Relaxed structures: AgAsO3

Films of AgAsO3 with (110) faces were cut to different thicknesses. Each has the bulk's composition, and bare surfaces. Indices refer to the conventional cell of the ordered crystal (C2/m). The in-plane lattice was held at the bulk's, and all atoms relaxed.

AgAsO3 (C2/m), relaxed in PBEsol (our DFT code):
{"group": "C2/m", "cell": {"a": 5.01, "b": 8.505, "c": 6.143, "beta": 111.81}, "sites": [["Ag", "4i", 0.2114, 0, 0.4165], ["As", "4g", 0, 0.3298, 0], ["O", "4i", 0.1957, 0.5, 0.1842], ["O", "8j", 0.2235, 0.3085, 0.818]]}

The (110) surface of AgAsO3 (C2/m), 4.1 Å film, relaxed in PBEsol (our DFT code):
10
Lattice="6.1427 0 0 -0.9307 4.8468 0 0 0 16.3873" pbc="T T F"
O 4.756 2.155 6.623
Ag 2.913 2.972 7.026
O 1.034 1.172 7.129
O 0.998 3.687 7.552
As -0.208 2.395 7.772
As 1.138 0.22 8.615
O 5.144 3.774 8.835
O -0.103 1.442 9.258
Ag 3.229 4.489 9.362
O 2.318 0.46 9.764

The (110) surface of AgAsO3 (C2/m), 4.1 Å film, relaxed in LDA (CP2K):
10
Lattice="6.0597 -0.018 0 -0.9323 4.8287 0 0 0 16.3873" pbc="T T F"
O 4.688 2.112 6.606
O 1.036 1.174 7.136
Ag 2.873 2.931 7.052
O 0.989 3.678 7.562
As -0.217 2.381 7.769
As 1.127 0.219 8.618
O 5.049 3.734 8.825
O -0.126 1.426 9.251
Ag 3.165 4.48 9.335
O 2.282 0.47 9.781

The (110) surface of AgAsO3 (C2/m), 8.2 Å film, relaxed in PBEsol (our DFT code):
20
Lattice="6.1427 0 0 -0.9307 4.8468 0 0 0 20.4685" pbc="T T F"
O 4.898 2.25 6.393
Ag 3.929 4.315 6.473
O 0.435 4.026 7.458
As -0.285 2.36 7.79
O 1.334 1.691 8.192
O 5.319 0.659 8.384
Ag 2.955 3.129 8.908
As 0.81 0.049 8.957
O 5.213 3.17 9.271
O 1.473 4.616 9.795
O 0.389 0.613 10.673
O 2.791 2.059 11.198
As 1.983 0.333 11.511
Ag 5.05 2.1 11.561
O 2.685 4.57 12.084
O 0.528 3.538 12.277
As 2.147 2.869 12.679
O 1.426 1.203 13.01
Ag 4.075 0.914 13.996
O 3.106 2.979 14.076

The (110) surface of AgAsO3 (C2/m), 8.2 Å film, relaxed in LDA (CP2K):
20
Lattice="6.0597 -0.018 0 -0.9323 4.8287 0 0 0 20.4685" pbc="T T F"
O 4.698 2.223 6.452
Ag 3.691 4.236 6.597
O 0.383 3.994 7.464
As -0.345 2.337 7.801
O 1.287 1.672 8.188
O 5.195 0.626 8.411
As 0.778 0.038 8.964
Ag 2.859 3.064 8.969
O 5.11 3.131 9.301
O 1.451 4.605 9.784
O 0.37 0.596 10.685
O 2.771 2.052 11.167
As 1.976 0.334 11.505
Ag 5.022 2.119 11.499
O 2.685 4.557 12.057
O 0.534 3.529 12.281
As 2.166 2.864 12.668
O 1.438 1.207 13.004
Ag 4.19 0.947 13.871
O 3.183 2.96 14.017

The (110) surface of AgAsO3 (C2/m), 12.2 Å film, relaxed in PBEsol (our DFT code):
30
Lattice="6.1427 0 0 -0.9307 4.8468 0 0 0 24.5496" pbc="T T F"
O 5.027 2.525 6.321
Ag 3.378 4.058 6.799
O 0.816 4.066 7.435
As -0.077 2.422 7.633
O 5.555 0.692 8.122
O 1.545 1.739 8.169
As 0.994 0.1 8.859
O 5.387 3.232 9.089
Ag 3.044 3.062 9.308
O 1.589 4.672 9.885
O 0.387 0.59 10.548
Ag 4.876 2.09 11.088
O 2.637 1.94 11.481
As 1.875 0.23 11.579
O 0.332 3.419 12.114
O 2.46 4.424 12.435
As 1.847 2.767 12.971
O 1.086 1.057 13.068
Ag 4.99 0.907 13.461
O 3.336 2.407 14.002
O 1.204 3.171 14.665
Ag -0.252 4.781 15.242
O 3.548 4.612 15.461
As 2.729 2.897 15.69
O 2.178 1.257 16.381
O 4.31 2.305 16.428
As 3.8 0.575 16.917
O 1.976 3.777 17.114
Ag -0.586 3.785 17.751
O 4.839 0.472 18.229

The (110) surface of AgAsO3 (C2/m), 12.2 Å film, relaxed in LDA (CP2K):
30
Lattice="6.0597 -0.018 0 -0.9323 4.8287 0 0 0 24.5496" pbc="T T F"
O 4.767 2.552 6.419
Ag 3.087 4.008 6.957
O 0.765 4.041 7.42
As -0.169 2.399 7.64
O 5.417 0.65 8.12
O 1.482 1.73 8.172
As 0.948 0.093 8.855
O 5.287 3.201 9.121
Ag 2.929 2.973 9.409
O 1.559 4.666 9.876
O 0.352 0.579 10.551
Ag 4.832 2.063 11.095
O 2.607 1.927 11.489
As 1.844 0.221 11.568
O 0.302 3.401 12.122
O 2.429 4.401 12.428
As 1.82 2.752 12.981
O 1.057 1.046 13.061
Ag 4.891 0.892 13.454
O 3.312 2.394 13.999
O 1.173 3.136 14.674
Ag 0.735 0 15.14
O 3.504 4.582 15.428
As 2.715 2.879 15.694
O 2.181 1.243 16.378
O 4.307 2.305 16.43
As 3.832 0.574 16.91
O 1.967 3.76 17.13
Ag -0.355 3.793 17.593
O 4.957 0.403 18.13

The (110) surface of AgAsO3 (C2/m), 16.3 Å film, relaxed in PBEsol (our DFT code):
40
Lattice="6.1427 0 0 -0.9307 4.8468 0 0 0 28.6307" pbc="T T F"
O 5.047 2.5 6.308
Ag 3.454 4.077 6.765
O 0.798 4.071 7.439
As -0.076 2.425 7.638
O 5.547 0.699 8.137
O 1.54 1.742 8.176
As 0.987 0.101 8.866
O 5.374 3.232 9.091
Ag 3.052 3.077 9.282
O 1.58 4.667 9.883
O 0.382 0.591 10.554
Ag 4.877 2.102 11.11
O 2.638 1.944 11.471
As 1.875 0.234 11.577
O 0.337 3.426 12.126
O 2.471 4.423 12.413
As 1.863 2.772 12.966
O 1.098 1.065 13.066
Ag 4.956 0.86 13.472
O 3.397 2.432 13.971
O 1.257 3.179 14.66
Ag -0.302 4.751 15.158
O 3.555 4.547 15.564
As 2.791 2.84 15.665
O 2.183 1.188 16.217
O 4.317 2.185 16.505
As 3.709 0.53 17.054
O 2.016 3.668 17.159
Ag -0.223 3.51 17.52
O 5.202 0.173 18.077
O 3.073 0.944 18.748
Ag 1.601 2.534 19.349
O 5.422 2.38 19.54
As 4.598 0.663 19.765
O 0.038 0.066 20.494
O 3.114 3.869 20.455
As 4.729 3.186 20.993
O 3.856 1.54 21.192
Ag 1.2 1.535 21.866
O -0.394 3.111 22.323

The (110) surface of AgAsO3 (C2/m), 16.3 Å film, relaxed in LDA (CP2K):
40
Lattice="6.0597 -0.018 0 -0.9323 4.8287 0 0 0 28.6307" pbc="T T F"
O 4.744 2.543 6.43
Ag 3.063 4.003 6.962
O 0.741 4.034 7.425
As -0.19 2.393 7.651
O 5.395 0.643 8.13
O 1.462 1.725 8.179
As 0.929 0.087 8.862
O 5.269 3.194 9.135
Ag 2.923 2.967 9.414
O 1.538 4.657 9.878
O 0.335 0.576 10.561
Ag 4.823 2.051 11.134
O 2.598 1.922 11.483
As 1.829 0.217 11.571
O 0.293 3.397 12.134
O 2.429 4.392 12.405
As 1.82 2.749 12.973
O 1.062 1.043 13.072
Ag 4.859 0.827 13.49
O 3.361 2.419 13.969
O 1.214 3.154 14.661
Ag -0.284 4.746 15.141
O 3.512 4.53 15.558
As 2.755 2.824 15.658
O 2.146 1.182 16.226
O 4.281 2.177 16.497
As 3.678 0.528 17.06
O 1.977 3.652 17.148
Ag -0.249 3.523 17.497
O 5.172 0.169 18.069
O 3.037 0.917 18.753
Ag 1.651 2.606 19.216
O 5.365 2.361 19.495
As 4.578 0.658 19.769
O 0.111 0.102 20.501
O 3.113 3.849 20.452
As 4.764 3.181 20.98
O 3.833 1.539 21.205
Ag 1.511 1.57 21.669
O -0.169 3.03 22.2
